Relaxed structures: Ge2Si2C

In Ge2Si2C, one Si atom in 20 (site 1 of 4) was replaced by B or Al. All runs used one cell of 50 atoms, in which the atoms and the lattice relaxed.

B substituting for Si (site 1 of 4) in Ge2Si2C (Imm2), 1 in 20, relaxed in r2SCAN:
50
Lattice="-3.6105 -7.1237 0 7.219 -3.5608 0 -1.8043 5.3423 12.9275" pbc="T T T"
Si 5.472 -5.362 0.134
Si -1.745 -5.323 0.134
Si 1.746 -5.322 0.134
Si 1.744 -1.8 0.134
Si 1.804 -8.904 0.191
Ge -1.806 -7.124 1.632
Ge 1.785 -7.105 1.657
Ge -1.81 -3.56 1.663
Ge 1.81 -3.563 1.663
Ge 5.434 -3.579 1.657
C -0.009 -7.132 2.73
C 3.602 -7.112 2.732
C 0 -3.562 2.742
C 3.617 -3.572 2.732
C 0.009 0.008 2.73
Ge -3.61 -5.339 3.808
Ge -0.002 -5.344 3.815
Ge 3.609 -5.342 3.815
Ge 0.001 -1.78 3.815
Ge 3.609 -1.784 3.808
Si -1.803 -5.348 5.302
Si 1.809 -5.344 5.303
Si -1.809 -1.779 5.303
Si 1.802 -1.775 5.302
Si 5.414 -1.78 5.291
C 1.803 -7.127 6.246
C -1.804 0.003 6.246
C -1.812 -3.574 6.251
C 1.811 -3.549 6.251
C 1.805 0 6.266
Ge 0 -3.562 7.329
Ge -3.625 -3.605 7.368
Ge 3.624 -3.519 7.368
Ge -0.011 0.043 7.372
Ge 3.621 -0.043 7.372
Ge -0.023 -5.344 8.886
Ge -3.61 -1.781 8.883
Ge 0.022 -1.779 8.886
Ge 3.79 -1.784 9.029
Ge -0.18 1.784 9.029
Si 1.794 -5.397 10.32
Si 1.852 -1.793 10.3
Si -1.795 -1.726 10.32
B -1.805 1.781 10.277
Si 1.758 1.794 10.3
Si -1.803 0.218 11.558
Si -1.807 3.343 11.558
Si 1.812 -3.588 11.741
Si -1.813 -3.535 11.741
Si 1.805 0 11.747

B substituting for Si (site 1 of 4) in Ge2Si2C (Imm2), 1 in 20, relaxed in PBEsol (doubtful: it relaxed to a cell whose proportions differ from the given one's by over 8%):
50
Lattice="-3.6023 -7.1013 0 7.1999 -3.5483 0 -1.7988 5.3248 12.9136" pbc="T T T"
Si -1.732 -5.304 0.138
Si 1.732 -5.304 0.136
Si 5.466 -5.345 0.136
Si 1.73 -1.796 0.138
Si 1.798 -8.875 0.2
Ge -1.802 -7.101 1.645
Ge 1.778 -7.08 1.673
Ge 1.804 -3.552 1.678
Ge 5.42 -3.569 1.673
Ge -1.806 -3.549 1.678
C -0.012 -7.11 2.734
C 3.59 -7.087 2.735
C -0.001 -3.55 2.746
C 3.608 -3.562 2.735
C 0.01 0.009 2.734
Ge -3.601 -5.322 3.799
Ge -0.003 -5.327 3.807
Ge 3.599 -5.324 3.808
Ge 0.001 -1.774 3.807
Ge 3.6 -1.779 3.799
Si -1.8 -5.331 5.304
Si 1.803 -5.327 5.306
Si -1.805 -1.773 5.306
Si 1.798 -1.769 5.304
Si 5.4 -1.774 5.293
C 1.797 -7.104 6.231
C -1.809 -3.562 6.236
C 1.807 -3.538 6.236
C -1.799 0.004 6.231
C 1.8 0 6.251
Ge -3.615 -3.597 7.339
Ge -0.001 -3.55 7.3
Ge 3.613 -3.503 7.339
Ge -0.01 0.048 7.344
Ge 3.611 -0.047 7.344
Ge -0.022 -5.328 8.871
Ge -3.601 -1.776 8.867
Ge 0.02 -1.773 8.871
Ge 3.781 -1.779 9.016
Ge -0.18 1.779 9.016
Si 1.789 -5.379 10.314
Si 1.845 -1.787 10.29
Si -1.791 -1.721 10.314
B -1.8 1.775 10.252
Si 1.755 1.788 10.29
Si -1.798 0.229 11.536
Si -1.802 3.32 11.536
Si 1.809 -3.576 11.737
Si -1.811 -3.524 11.737
Si 1.8 0 11.744

Al substituting for Si (site 1 of 4) in Ge2Si2C (Imm2), 1 in 20, relaxed in r2SCAN:
50
Lattice="-3.6369 -7.1716 0 7.2719 -3.5848 0 -1.8175 5.3782 13.0598" pbc="T T T"
Si 1.817 -8.964 0.181
Si -1.835 -5.397 0.208
Si 1.834 -5.391 0.206
Si 5.437 -5.365 0.206
Si 1.835 -1.774 0.208
Ge -1.819 -7.171 1.725
Ge 1.833 -7.176 1.71
Ge -1.823 -3.589 1.699
Ge 1.822 -3.583 1.699
Ge 5.438 -3.58 1.71
C 0.006 -7.166 2.782
C 3.64 -7.179 2.783
C 0 -3.586 2.769
C 3.631 -3.577 2.783
C -0.007 -0.005 2.782
Ge -3.638 -5.381 3.862
Ge 0.003 -5.377 3.853
Ge 3.636 -5.378 3.859
Ge -0.004 -1.794 3.853
Ge 3.637 -1.79 3.862
Si -1.817 -5.377 5.329
Si 1.813 -5.381 5.334
Si -1.814 -1.79 5.334
Si 1.817 -1.794 5.329
Si 5.454 -1.792 5.341
C 1.82 -7.168 6.286
C -1.808 -3.576 6.28
C 1.807 -3.595 6.28
C -1.821 -0.003 6.286
C 1.818 0 6.264
Ge -3.616 -3.59 7.389
Ge 0 -3.586 7.401
Ge 3.615 -3.581 7.389
Ge 0.016 0.009 7.381
Ge 3.62 -0.009 7.381
Ge 3.629 -1.792 8.926
Ge 0.007 1.792 8.926
Ge 0.019 -5.391 8.962
Ge -3.636 -1.793 8.964
Ge -0.02 -1.78 8.962
Si 1.827 -5.39 10.415
Si -1.828 -1.781 10.415
Si 1.816 -1.785 10.374
Al -1.818 1.793 10.419
Si 1.821 1.786 10.374
Si -1.82 -3.598 11.837
Si 1.819 -3.573 11.837
Si 1.818 0 11.838
Si -1.82 -0.038 11.929
Si -1.816 3.623 11.929

Al substituting for Si (site 1 of 4) in Ge2Si2C (Imm2), 1 in 20, relaxed in PBEsol (doubtful: it relaxed to a cell whose proportions differ from the given one's by over 8%):
50
Lattice="-3.6291 -7.1471 0 7.2535 -3.5712 0 -1.8122 5.3591 13.0489" pbc="T T T"
Si 1.811 -8.932 0.185
Si -1.839 -5.381 0.216
Si 1.834 -5.372 0.215
Si 5.418 -5.345 0.215
Si 1.837 -1.765 0.216
Ge 1.828 -7.152 1.727
Ge -1.815 -7.147 1.746
Ge -1.82 -3.577 1.716
Ge 1.818 -3.569 1.716
Ge 5.424 -3.565 1.727
C 3.631 -7.154 2.79
C 0.007 -7.14 2.787
C -0.001 -3.573 2.773
C 3.621 -3.563 2.79
C -0.009 -0.006 2.787
Ge 0.003 -5.357 3.845
Ge -0.005 -1.789 3.845
Ge -3.63 -5.364 3.855
Ge 3.626 -5.359 3.851
Ge 3.628 -1.782 3.855
Si -1.813 -5.358 5.332
Si 1.808 -5.361 5.336
Si -1.81 -1.785 5.336
Si 1.811 -1.788 5.332
Si 5.44 -1.785 5.344
C 1.814 0 6.248
C 1.816 -7.142 6.27
C -1.803 -3.565 6.264
C 1.801 -3.581 6.264
C -1.817 -0.004 6.27
Ge 0.014 0.01 7.348
Ge 3.613 -0.009 7.348
Ge -3.608 -3.578 7.357
Ge -0.001 -3.573 7.373
Ge 3.606 -3.568 7.357
Ge 0.02 -5.375 8.947
Ge -3.628 -1.787 8.949
Ge -0.022 -1.771 8.947
Ge 3.627 -1.785 8.911
Ge 0 1.786 8.911
Si 1.822 -5.376 10.405
Si -1.824 -1.771 10.405
Si 1.812 -1.778 10.359
Al -1.813 1.786 10.421
Si 1.815 1.779 10.359
Si -1.815 -3.587 11.826
Si 1.813 -3.559 11.826
Si 1.814 0 11.829
Si -1.816 -0.041 11.933
Si -1.81 3.613 11.933
